Crystal record: Cs2CoAsI (Ima2)

The starting structure is that of Cs2MnSe2 (Ibam), with Se replaced by equal parts of As and I and Mn replaced by Co in one ordered arrangement.

LDA: plane-wave DFT (VASP), gave the structure
PET-OMat-S: machine-learned potential, relaxed for itself
r2SCAN+rVV10: meta-GGA DFT (VASP), at the LDA geometry
PBE: plane-wave DFT (GPAW), at the LDA geometry

Computing times, on virtual CPUs of a shared server
Method | k-points | One run
LDA (VASP) | 7×7×7 | not given
PBE (GPAW) | 7×7×7 | 3.9 min on 8 CPUs
r2SCAN+rVV10 (VASP) | 7×7×7 | not given
PET-OMat-S | n/a | under 1 s on 1 CPU
One run is the wall time to compute the 10-atom cell from scratch, at fixed geometry with those k-points, plus any analysis of its bands, orbitals and charges, which differs between methods.

A machine-learned potential finds that this structure, once disturbed, distorts and gains at least 108 meV per atom. The density of states is a broadened average over interpolated bands, and can be 20% or more from the value at the Fermi level itself. The properties listed below are for a state with no moment on Co. The formation energy's elemental references include the I2 molecule.

The crystal is orthorhombic (Ima2). Its primitive cell in fractional coordinates:
a, b, c = 8.679, 8.679, 8.679 Å; α, β, γ = 136.95°, 68.67°, 129.27°
Co 0.7728 0.7728 0
Co 0.7728 0.2728 0.5
As 0.9989 0.6735 0.8254
As 0.8481 0.1735 0.1746
I 0.6614 0.8198 0.3416
I 0.4782 0.3198 0.6584
Cs 0.2217 0.3219 0.3998
Cs 0.2543 0.6622 0.0921
Cs 0.922 0.8218 0.6002
Cs 0.57 0.1622 0.9079

Method | Formation energy (eV/atom) | Volume per atom (Å³) | Density of states at E_F (states/eV per atom)
LDA | −0.538 | 33.95 | 0.74
PET-OMat-S | −0.443 | 40.14 | n/a
r2SCAN+rVV10 | n/a | n/a | 0.56
PBE | n/a | n/a | 0.63

It has no band gap in LDA, and the states at the Fermi level are mainly Co d.

At 0 K, PET-OMat-S finds it unstable, with imaginary vibration at the zone centre (down to 30i cm⁻¹).